Relaxed structures: GaB2P3

Biaxial strain was applied to GaB2P3 in the (100) plane. Positive strain is tensile. Indices refer to the conventional cell of the ordered crystal (Cmc21). The atoms and the rest of the lattice relaxed, so that the only stress is the imposed one.

GaB2P3 (Cmc21), relaxed in PBEsol (GPAW):
{"group": "Cmc2_1", "cell": {"a": 3.363, "b": 18.03, "c": 5.628}, "sites": [["B", "4a", 0, 0.1235, 0.501], ["B", "4a", 0, 0.2265, 0.9973], ["Ga", "4a", 0, 0.4448, 0.5012], ["P", "4a", 0, 0.1275, 0.8509], ["P", "4a", 0, 0.2243, 0.3676], ["P", "4a", 0, 0.4282, 0.9071]]}

GaB2P3 (Cmc21), relaxed in PBE+D3(BJ) (SIESTA):
{"group": "Cmc2_1", "cell": {"a": 3.373, "b": 18.031, "c": 5.638}, "sites": [["B", "4a", 0, 0.1228, 0.5009], ["B", "4a", 0, 0.2264, 0.9973], ["Ga", "4a", 0, 0.4444, 0.5017], ["P", "4a", 0, 0.1266, 0.8521], ["P", "4a", 0, 0.2242, 0.3673], ["P", "4a", 0, 0.4292, 0.9057]]}

GaB2P3 (Cmc21), -1.2% biaxial strain in the (100) plane, relaxed in PBE (VASP):
{"group": "Cmc2_1", "cell": {"a": 3.397, "b": 17.852, "c": 5.588}, "sites": [["B", "4a", 0, 0.1229, 0.9991], ["B", "4a", 0, 0.2263, 0.503], ["Ga", "4a", 0, 0.4444, 0.9992], ["P", "4a", 0, 0.1262, 0.6474], ["P", "4a", 0, 0.2244, 0.1323], ["P", "4a", 0, 0.4287, 0.594]]}

GaB2P3 (Cmc21), -1.2% biaxial strain in the (100) plane, relaxed in PBEsol (GPAW):
{"group": "Cmc2_1", "cell": {"a": 3.379, "b": 17.813, "c": 5.561}, "sites": [["B", "4a", 0, 0.1235, 0.9995], ["B", "4a", 0, 0.2265, 0.502], ["Ga", "4a", 0, 0.4452, 0.0001], ["P", "4a", 0, 0.127, 0.6482], ["P", "4a", 0, 0.2247, 0.1323], ["P", "4a", 0, 0.4275, 0.5929]]}

GaB2P3 (Cmc21), -1.2% biaxial strain in the (100) plane, relaxed in PBE+D3(BJ) (SIESTA):
{"group": "Cmc2_1", "cell": {"a": 3.387, "b": 17.814, "c": 5.57}, "sites": [["B", "4a", 0, 0.1228, 0.9997], ["B", "4a", 0, 0.2264, 0.5022], ["Ga", "4a", 0, 0.4448, 0.9994], ["P", "4a", 0, 0.1261, 0.647], ["P", "4a", 0, 0.2247, 0.1326], ["P", "4a", 0, 0.4286, 0.5942]]}

GaB2P3 (Cmc21), +1.2% biaxial strain in the (100) plane, relaxed in PBE (VASP):
{"group": "Cmc2_1", "cell": {"a": 3.372, "b": 18.286, "c": 5.724}, "sites": [["B", "4a", 0, 0.1229, 0.502], ["B", "4a", 0, 0.2262, 0.9953], ["Ga", "4a", 0, 0.4437, 0.503], ["P", "4a", 0, 0.1271, 0.8509], ["P", "4a", 0, 0.2237, 0.3678], ["P", "4a", 0, 0.4295, 0.906]]}

GaB2P3 (Cmc21), +1.2% biaxial strain in the (100) plane, relaxed in PBEsol (GPAW):
{"group": "Cmc2_1", "cell": {"a": 3.349, "b": 18.246, "c": 5.696}, "sites": [["B", "4a", 0, 0.1235, 0.9984], ["B", "4a", 0, 0.2264, 0.5035], ["Ga", "4a", 0, 0.4445, 0.9976], ["P", "4a", 0, 0.128, 0.6501], ["P", "4a", 0, 0.2239, 0.1325], ["P", "4a", 0, 0.4287, 0.5929]]}

GaB2P3 (Cmc21), +1.2% biaxial strain in the (100) plane, relaxed in PBE+D3(BJ) (SIESTA):
{"group": "Cmc2_1", "cell": {"a": 3.362, "b": 18.246, "c": 5.705}, "sites": [["B", "4a", 0, 0.1228, 0.5015], ["B", "4a", 0, 0.2263, 0.9966], ["Ga", "4a", 0, 0.4441, 0.5028], ["P", "4a", 0, 0.127, 0.8512], ["P", "4a", 0, 0.2238, 0.3673], ["P", "4a", 0, 0.4297, 0.9057]]}

GaB2P3 (Cmc21), +2.4% biaxial strain in the (100) plane, relaxed in PBE (VASP):
{"group": "Cmc2_1", "cell": {"a": 3.363, "b": 18.503, "c": 5.791}, "sites": [["B", "4a", 0, 0.1229, 0.5025], ["B", "4a", 0, 0.2262, 0.9941], ["Ga", "4a", 0, 0.4433, 0.504], ["P", "4a", 0, 0.1275, 0.8502], ["P", "4a", 0, 0.2234, 0.3681], ["P", "4a", 0, 0.4298, 0.9061]]}

GaB2P3 (Cmc21), +2.4% biaxial strain in the (100) plane, relaxed in PBEsol (GPAW):
{"group": "Cmc2_1", "cell": {"a": 3.334, "b": 18.462, "c": 5.763}, "sites": [["B", "4a", 0, 0.1236, 0.5022], ["B", "4a", 0, 0.2264, 0.9954], ["Ga", "4a", 0, 0.4441, 0.5035], ["P", "4a", 0, 0.1285, 0.8491], ["P", "4a", 0, 0.2236, 0.3676], ["P", "4a", 0, 0.4291, 0.9072]]}

GaB2P3 (Cmc21), +2.4% biaxial strain in the (100) plane, relaxed in PBE+D3(BJ) (SIESTA):
{"group": "Cmc2_1", "cell": {"a": 3.352, "b": 18.463, "c": 5.773}, "sites": [["B", "4a", 0, 0.1229, 0.502], ["B", "4a", 0, 0.2263, 0.9957], ["Ga", "4a", 0, 0.4438, 0.5037], ["P", "4a", 0, 0.1275, 0.8505], ["P", "4a", 0, 0.2235, 0.3673], ["P", "4a", 0, 0.43, 0.9057]]}

GaB2P3 (Cmc21), +2.4% biaxial strain in the (100) plane, other dimensions held, relaxed in PBE (VASP):
{"group": "Cmc2_1", "cell": {"a": 3.384, "b": 18.503, "c": 5.791}, "sites": [["B", "4a", 0, 0.1229, 0.5025], ["B", "4a", 0, 0.2262, 0.9941], ["Ga", "4a", 0, 0.4432, 0.5037], ["P", "4a", 0, 0.1274, 0.8505], ["P", "4a", 0, 0.2235, 0.3681], ["P", "4a", 0, 0.4297, 0.9062]]}

GaB2P3 (Cmc21), +2.4% biaxial strain in the (100) plane, other dimensions held, relaxed in PBEsol (GPAW):
{"group": "Cmc2_1", "cell": {"a": 3.364, "b": 18.462, "c": 5.763}, "sites": [["B", "4a", 0, 0.1234, 0.9979], ["B", "4a", 0, 0.2264, 0.5048], ["Ga", "4a", 0, 0.4439, 0.9969], ["P", "4a", 0, 0.1282, 0.6504], ["P", "4a", 0, 0.2236, 0.1322], ["P", "4a", 0, 0.429, 0.5928]]}

GaB2P3 (Cmc21), +2.4% biaxial strain in the (100) plane, other dimensions held, relaxed in PBE+D3(BJ) (SIESTA):
{"group": "Cmc2_1", "cell": {"a": 3.373, "b": 18.463, "c": 5.773}, "sites": [["B", "4a", 0, 0.1228, 0.502], ["B", "4a", 0, 0.2263, 0.9955], ["Ga", "4a", 0, 0.4436, 0.5035], ["P", "4a", 0, 0.1273, 0.8508], ["P", "4a", 0, 0.2236, 0.3674], ["P", "4a", 0, 0.4299, 0.9058]]}
